Relaxed structures: Sc3ZrO6

One point defect at a time was put into Sc3ZrO6: O vacancy (site 2 of 6); O vacancy (site 4 of 6); Sc vacancy (site 1 of 3). The perfect cell has 40 atoms. Its lattice was held, and the atoms relaxed.

Sc3ZrO6 (P21/m), relaxed in r2SCAN+rVV10:
{"group": "P2_1/m", "cell": {"a": 8.49, "b": 3.106, "c": 8.717, "beta": 107.03}, "sites": [["O", "2e", 0.031, 0.75, 0.3924], ["O", "2e", 0.0974, 0.75, 0.9341], ["O", "2e", 0.2379, 0.25, 0.2759], ["O", "2e", 0.313, 0.25, 0.7532], ["O", "2e", 0.3843, 0.75, 0.5346], ["O", "2e", 0.421, 0.25, 0.0926], ["Sc", "2e", 0.0668, 0.75, 0.169], ["Sc", "2e", 0.1782, 0.25, 0.5093], ["Sc", "2e", 0.3307, 0.75, 0.9166], ["Zr", "2e", 0.4508, 0.75, 0.3083]]}

A neutral O vacancy (site 2 of 6) in Sc3ZrO6 (P21/m), 40-atom cell, relaxed in r2SCAN:
39
Lattice="0 -6.2303 0 8.5106 0 0.0026 -2.5559 3.1151 8.3556" pbc="T T T"
O 7.535 -5.469 0.543
O 7.535 -2.318 0.543
Sc 5.487 -5.454 0.695
Sc 5.487 -2.334 0.695
O 3.359 -5.44 0.777
O 3.359 -2.348 0.777
Sc 0.142 -3.894 1.409
Sc 0.135 -0.779 1.434
O 5.231 -3.894 2.06
O 5.221 -0.779 2.058
O 1.319 -2.352 2.325
O 1.319 0.794 2.325
Zr 3.054 -3.894 2.576
Zr 3.036 -0.779 2.56
O -0.735 -3.894 3.282
O -0.729 -0.779 3.299
O 4.042 -2.348 3.879
O 4.042 0.79 3.879
Sc 5.746 -3.894 4.1
Sc 5.728 -0.779 4.097
Sc 0.212 -2.339 4.262
Sc 0.212 0.782 4.262
O 1.91 -3.894 4.479
O 1.912 -0.779 4.477
O 6.68 -2.333 5.068
O 6.68 0.776 5.068
Zr 2.907 -2.35 5.778
Zr 2.907 0.792 5.778
O 4.617 -0.779 6.034
O 4.634 -3.894 6.063
O 0.735 -2.346 6.302
O 0.735 0.788 6.302
Sc 5.819 -2.33 6.936
Sc 5.819 0.772 6.936
O 2.609 -0.779 7.579
O 2.6 2.336 7.587
Sc 0.468 -0.779 7.656
Sc 0.446 2.336 7.673
O -1.558 -0.779 7.808

A neutral O vacancy (site 2 of 6) in Sc3ZrO6 (P21/m), 40-atom cell, relaxed in PBEsol:
39
Lattice="0 -6.2019 0 8.458 0 0.0019 -2.5408 3.1009 8.2972" pbc="T T T"
O 7.494 -5.446 0.54
O 7.494 -2.306 0.54
Sc 5.457 -5.429 0.684
Sc 5.457 -2.324 0.684
O 3.334 -5.421 0.78
O 3.334 -2.331 0.78
Sc 0.161 -3.876 1.397
Sc 0.134 -0.775 1.427
O 5.193 -3.876 2.044
O 5.186 -0.775 2.041
O 1.324 -2.334 2.317
O 1.324 0.783 2.317
Zr 3.021 -0.775 2.537
Zr 3.038 -3.876 2.553
O -0.731 -3.876 3.255
O -0.729 -0.775 3.276
O 4.012 -2.329 3.845
O 4.012 0.779 3.845
Sc 5.708 -3.876 4.069
Sc 5.693 -0.775 4.066
Sc 0.211 -2.329 4.234
Sc 0.211 0.779 4.234
O 1.905 -3.876 4.456
O 1.904 -0.775 4.453
O 6.641 -2.324 5.035
O 6.641 0.774 5.035
Zr 2.885 -2.334 5.742
Zr 2.885 0.783 5.742
O 4.59 -3.876 6.012
O 4.577 -0.775 5.989
O 0.735 -2.334 6.259
O 0.735 0.784 6.259
Sc 5.772 -2.316 6.885
Sc 5.772 0.766 6.885
O 2.595 -0.775 7.518
O 2.585 2.326 7.524
Sc 0.457 -0.775 7.615
Sc 0.44 2.326 7.618
O -1.556 -0.775 7.749

A neutral O vacancy (site 2 of 6) in Sc3ZrO6 (P21/m), 40-atom cell, relaxed in r2SCAN+rVV10:
39
Lattice="0 -6.2125 0 8.4896 0 -0.0001 -2.5522 3.1063 8.3347" pbc="T T T"
O 7.515 -5.454 0.536
O 7.515 -2.312 0.536
Sc 5.475 -5.439 0.69
Sc 5.475 -2.327 0.69
O 3.348 -5.424 0.777
O 3.348 -2.342 0.777
Sc 0.139 -3.883 1.405
Sc 0.138 -0.777 1.428
O 5.219 -3.883 2.052
O 5.208 -0.777 2.05
O 1.316 -2.346 2.32
O 1.316 0.793 2.32
Zr 3.045 -3.883 2.566
Zr 3.027 -0.777 2.551
O -0.74 -3.883 3.27
O -0.733 -0.777 3.285
O 4.033 -2.342 3.868
O 4.033 0.789 3.868
Sc 5.73 -3.883 4.086
Sc 5.713 -0.777 4.084
Sc 0.21 -2.332 4.252
Sc 0.21 0.779 4.252
O 1.901 -3.883 4.468
O 1.903 -0.777 4.465
O 6.668 -2.326 5.056
O 6.668 0.773 5.056
Zr 2.899 -2.344 5.766
Zr 2.899 0.791 5.766
O 4.621 -3.883 6.047
O 4.604 -0.777 6.017
O 0.729 -2.339 6.286
O 0.729 0.786 6.286
Sc 5.805 -2.324 6.917
Sc 5.805 0.771 6.917
Sc 0.464 -0.777 7.636
O 2.603 -0.777 7.555
O 2.591 2.33 7.564
Sc 0.433 2.33 7.656
O -1.555 -0.777 7.792

A neutral O vacancy (site 4 of 6) in Sc3ZrO6 (P21/m), 40-atom cell, relaxed in r2SCAN:
39
Lattice="0 -6.2303 0 8.5106 0 0.0026 -2.5559 3.1151 8.3556" pbc="T T T"
O 7.521 -5.452 0.564
O 7.521 -2.336 0.564
Sc 5.494 -5.41 0.741
Sc 5.494 -2.377 0.741
O 3.362 -5.467 0.759
O 3.362 -2.321 0.759
Sc 0.158 -3.894 1.415
Sc 0.135 -0.779 1.412
O 5.23 -0.779 2.018
O 5.216 -3.894 2.074
O 1.326 -2.327 2.3
O 1.326 0.769 2.3
Zr 3.042 -3.894 2.595
Zr 3.057 -0.779 2.568
O -0.734 -3.894 3.28
O -0.74 -0.779 3.284
O 4.064 -2.324 3.868
O 4.064 0.766 3.868
Sc 5.72 -3.894 4.123
Sc 5.736 -0.779 4.097
Sc 0.21 -2.337 4.253
Sc 0.21 0.779 4.253
O 1.91 -3.894 4.458
O 1.895 -0.779 4.455
O 6.679 -2.34 5.082
O 6.679 0.783 5.082
Zr 2.892 -2.299 5.785
Zr 2.892 0.742 5.785
O 4.584 -3.894 6.067
O 4.64 -0.779 6.06
O 0.736 -2.334 6.292
O 0.736 0.776 6.292
Sc 5.806 -2.334 6.953
Sc 5.806 0.776 6.953
O 2.616 -0.779 7.592
Sc 0.478 2.336 7.63
Sc 0.48 -0.779 7.665
O -1.558 -0.779 7.8
O -1.561 2.336 7.798

A neutral O vacancy (site 4 of 6) in Sc3ZrO6 (P21/m), 40-atom cell, relaxed in PBEsol:
39
Lattice="0 -6.2019 0 8.458 0 0.0019 -2.5408 3.1009 8.2972" pbc="T T T"
O 7.478 -5.428 0.564
O 7.478 -2.324 0.564
Sc 5.462 -5.385 0.731
Sc 5.462 -2.368 0.731
O 3.336 -5.437 0.763
O 3.336 -2.315 0.763
Sc 0.162 -3.876 1.404
Sc 0.148 -0.775 1.402
O 5.193 -0.775 2.001
O 5.181 -3.876 2.056
O 1.332 -2.32 2.293
O 1.332 0.769 2.293
Zr 3.041 -0.775 2.544
Zr 3.027 -3.876 2.568
O -0.735 -3.876 3.256
O -0.735 -0.775 3.261
O 4.034 -2.318 3.83
O 4.034 0.767 3.83
Sc 5.686 -3.876 4.093
Sc 5.701 -0.775 4.065
Sc 0.21 -2.327 4.227
Sc 0.21 0.776 4.227
O 1.903 -3.876 4.435
O 1.89 -0.775 4.43
O 6.639 -2.329 5.049
O 6.639 0.779 5.049
Zr 2.876 -2.289 5.741
Zr 2.876 0.738 5.741
O 4.536 -3.876 6.02
O 4.595 -0.775 6.004
O 0.738 -2.326 6.251
O 0.738 0.776 6.251
Sc 5.757 -2.323 6.906
Sc 5.757 0.773 6.906
O 2.606 -0.775 7.53
Sc 0.473 -0.775 7.612
Sc 0.468 2.326 7.584
O -1.554 -0.775 7.744
O -1.556 2.326 7.741

A neutral O vacancy (site 4 of 6) in Sc3ZrO6 (P21/m), 40-atom cell, relaxed in r2SCAN+rVV10:
39
Lattice="0 -6.2125 0 8.4896 0 -0.0001 -2.5522 3.1063 8.3347" pbc="T T T"
O 7.502 -5.437 0.558
O 7.502 -2.329 0.558
Sc 5.482 -5.396 0.734
Sc 5.482 -2.369 0.734
O 3.351 -5.45 0.759
O 3.351 -2.316 0.759
Sc 0.156 -3.883 1.411
Sc 0.135 -0.777 1.408
O 5.218 -0.777 2.012
O 5.204 -3.883 2.065
O 1.323 -2.321 2.295
O 1.323 0.768 2.295
Zr 3.034 -3.883 2.584
Zr 3.048 -0.777 2.559
O -0.741 -3.883 3.267
O -0.744 -0.777 3.272
O 4.055 -2.318 3.857
O 4.055 0.765 3.857
Sc 5.706 -3.883 4.108
Sc 5.721 -0.777 4.083
Sc 0.207 -2.33 4.243
Sc 0.207 0.777 4.243
O 1.9 -3.883 4.447
O 1.886 -0.777 4.443
O 6.667 -2.334 5.07
O 6.667 0.78 5.07
Zr 2.884 -2.294 5.772
Zr 2.884 0.741 5.772
O 4.626 -0.777 6.041
O 4.57 -3.883 6.05
O 0.731 -2.327 6.276
O 0.731 0.774 6.276
Sc 5.791 -2.328 6.933
Sc 5.791 0.774 6.933
Sc 0.474 -0.777 7.645
O 2.61 -0.777 7.569
Sc 0.475 2.33 7.612
O -1.556 -0.777 7.782
O -1.557 2.33 7.781

A neutral Sc vacancy (site 1 of 3) in Sc3ZrO6 (P21/m), 40-atom cell, relaxed in r2SCAN:
39
Lattice="0 -6.2303 0 8.5106 0 0.0026 -2.5559 3.1151 8.3556" pbc="T T T"
O 7.455 -5.582 0.454
O 7.455 -2.206 0.454
Sc 5.521 -5.437 0.744
Sc 5.521 -2.351 0.744
O 3.336 -5.434 0.812
O 3.336 -2.354 0.812
Sc 0.028 -0.779 1.366
O 5.166 -3.894 2.078
O 5.211 -0.779 2.082
Zr 2.904 -3.894 2.519
O 1.494 -2.224 2.458
O 1.494 0.667 2.458
Zr 3.033 -0.779 2.602
O -0.728 -0.779 3.276
O -0.731 -3.894 3.406
O 3.968 -2.346 3.824
O 3.968 0.788 3.824
Sc 5.786 -3.894 4.093
Sc 5.773 -0.779 4.118
Sc 0.187 -2.366 4.207
Sc 0.187 0.809 4.207
O 1.947 -3.894 4.524
O 1.994 -0.779 4.608
O 6.635 -2.319 5.067
O 6.635 0.761 5.067
Zr 2.917 -2.34 5.795
Zr 2.917 0.782 5.795
O 4.584 -3.894 6.006
O 4.583 -0.779 6.029
O 0.747 -2.356 6.287
O 0.747 0.798 6.287
Sc 5.862 -2.308 7.025
Sc 5.862 0.75 7.025
O -1.488 -0.779 7.567
Sc 0.469 -0.779 7.597
O 2.615 -0.779 7.557
Sc 0.494 2.336 7.622
O 2.587 2.336 7.553
O -1.524 2.336 7.806

A neutral Sc vacancy (site 1 of 3) in Sc3ZrO6 (P21/m), 40-atom cell, relaxed in PBEsol:
39
Lattice="0 -6.2019 0 8.458 0 0.0019 -2.5408 3.1009 8.2972" pbc="T T T"
O 7.413 -5.552 0.455
O 7.413 -2.2 0.455
Sc 5.488 -5.413 0.735
Sc 5.488 -2.34 0.735
O 3.311 -5.41 0.807
O 3.311 -2.342 0.807
Sc 0.034 -0.775 1.36
O 5.125 -3.876 2.062
O 5.175 -0.775 2.066
O 1.478 -2.217 2.436
O 1.478 0.666 2.436
Zr 2.892 -3.876 2.502
Zr 3.014 -0.775 2.579
O -0.731 -0.775 3.253
O -0.732 -3.876 3.37
O 3.947 -2.337 3.8
O 3.947 0.786 3.8
Sc 5.749 -3.876 4.063
Sc 5.734 -0.775 4.089
Sc 0.184 -2.356 4.177
Sc 0.184 0.806 4.177
O 1.934 -3.876 4.494
O 1.98 -0.775 4.573
O 6.6 -2.309 5.033
O 6.6 0.759 5.033
Zr 2.899 -2.329 5.757
Zr 2.899 0.779 5.757
O 4.553 -3.876 5.964
O 4.552 -0.775 5.986
O 0.745 -2.344 6.242
O 0.745 0.794 6.242
Sc 5.825 -2.298 6.975
Sc 5.825 0.748 6.975
O -1.482 -0.775 7.52
Sc 0.465 -0.775 7.547
O 2.604 -0.775 7.499
O 2.578 2.326 7.496
Sc 0.491 2.326 7.571
O -1.517 2.326 7.751

A neutral Sc vacancy (site 1 of 3) in Sc3ZrO6 (P21/m), 40-atom cell, relaxed in r2SCAN+rVV10:
39
Lattice="0 -6.2125 0 8.4896 0 -0.0001 -2.5522 3.1063 8.3347" pbc="T T T"
O 7.44 -5.56 0.455
O 7.44 -2.205 0.455
Sc 5.511 -5.421 0.74
Sc 5.511 -2.345 0.74
O 3.326 -5.421 0.809
O 3.326 -2.345 0.809
Sc 0.033 -0.777 1.367
O 5.148 -3.883 2.07
O 5.199 -0.777 2.075
O 1.483 -2.219 2.444
O 1.483 0.665 2.444
Zr 2.892 -3.883 2.506
Zr 3.026 -0.777 2.59
O -0.735 -0.777 3.266
O -0.736 -3.883 3.382
O 3.96 -2.339 3.814
O 3.96 0.786 3.814
Sc 5.768 -3.883 4.078
Sc 5.756 -0.777 4.106
Sc 0.183 -2.361 4.196
Sc 0.183 0.807 4.196
O 1.936 -3.883 4.509
O 1.983 -0.777 4.591
O 6.623 -2.314 5.057
O 6.623 0.76 5.057
Zr 2.908 -2.333 5.78
Zr 2.908 0.78 5.78
O 4.573 -3.883 5.991
O 4.571 -0.777 6.012
O 0.742 -2.349 6.269
O 0.742 0.796 6.269
Sc 5.847 -2.302 7.006
Sc 5.847 0.748 7.006
O 2.609 -0.777 7.535
O 2.582 2.33 7.532
O -1.486 -0.777 7.562
Sc 0.465 -0.777 7.578
Sc 0.49 2.33 7.604
O -1.521 2.33 7.788
